Relaxed structures: HfTaCN

One point defect at a time was put into HfTaCN: C vacancy (next to 1 Hf and 5 Ta); Ta vacancy (site 2 of 3). The perfect cell has 24 atoms. Its lattice was held, and the atoms relaxed.

HfTaCN (P1), relaxed in PBEsol:
24
Lattice="0 6.199 0 -0.0008 3.0995 -5.3892 -8.0628 -1.5497 -0.001" pbc="T T T"
C -5.311 3.1 -5.371
C -0.036 3.099 -5.382
C -2.719 4.649 -5.371
C -5.311 6.199 -5.371
C -0.036 6.199 -5.382
C -2.719 7.749 -5.371
Ta -4.455 1.55 -4.078
Hf -7.169 3.1 -4.062
Ta -1.795 3.1 -4.101
Ta -4.455 4.65 -4.078
Hf -7.169 6.199 -4.062
Ta -1.795 6.199 -4.101
N -2.728 1.55 -2.704
N -5.29 3.1 -2.707
N -0.045 3.099 -2.715
N -2.728 4.649 -2.704
N -5.29 6.199 -2.707
N -0.045 6.199 -2.715
Hf -6.26 1.55 -1.319
Hf -0.917 1.549 -1.333
Ta -3.594 3.099 -1.282
Hf -6.26 4.649 -1.319
Hf -0.917 4.649 -1.333
Ta -3.594 6.199 -1.282

A neutral C vacancy (next to 1 Hf and 5 Ta) in HfTaCN (P1), 24-atom cell, relaxed in PBEsol:
23
Lattice="0 6.199 0 -0.0008 3.0995 -5.3892 -8.0628 -1.5497 -0.001" pbc="T T T"
C -5.299 3.108 -5.374
C -0.039 3.102 -5.373
C -2.711 4.65 -5.371
C -5.307 6.19 -5.372
C -0.05 6.198 -5.37
Ta -4.432 1.549 -4.087
Hf -7.16 3.101 -4.067
Ta -1.779 3.141 -4.056
Ta -4.433 4.649 -4.069
Hf -7.187 6.197 -4.07
Ta -1.779 6.156 -4.053
N -2.702 1.55 -2.804
N -5.298 3.087 -2.728
N -0.042 3.111 -2.694
N -5.302 6.209 -2.73
N -0.038 6.189 -2.69
N -2.738 4.647 -2.62
Hf -6.264 1.549 -1.308
Hf -0.929 1.551 -1.333
Ta -3.626 3.031 -1.336
Hf -6.246 4.651 -1.295
Hf -0.935 4.651 -1.34
Ta -3.624 6.269 -1.338

A neutral Ta vacancy (site 2 of 3) in HfTaCN (P1), 24-atom cell, relaxed in PBEsol:
23
Lattice="0 6.199 0 -0.0008 3.0995 -5.3892 -8.0628 -1.5497 -0.001" pbc="T T T"
C -0.038 3.094 -5.356
C -5.307 3.154 -5.381
C -2.731 4.65 -5.351
C -5.305 6.15 -5.378
C -0.036 6.203 -5.384
Ta -1.84 3.041 -4.123
Hf -7.118 3.117 -4.06
Ta -4.512 4.649 -4.082
Hf -7.121 6.185 -4.06
Ta -1.838 6.257 -4.135
N -2.636 1.547 -2.668
N -0.023 3.096 -2.732
N -2.733 4.647 -2.724
N -0.035 6.203 -2.707
N -5.352 3.181 -2.643
N -5.351 6.116 -2.645
Hf -6.244 1.552 -1.422
Hf -0.89 4.648 -1.374
Hf -0.905 1.546 -1.345
Ta -3.613 3.121 -1.267
Hf -6.229 4.649 -1.257
Ta -3.615 6.181 -1.268
C -2.71 4.65 -0.016
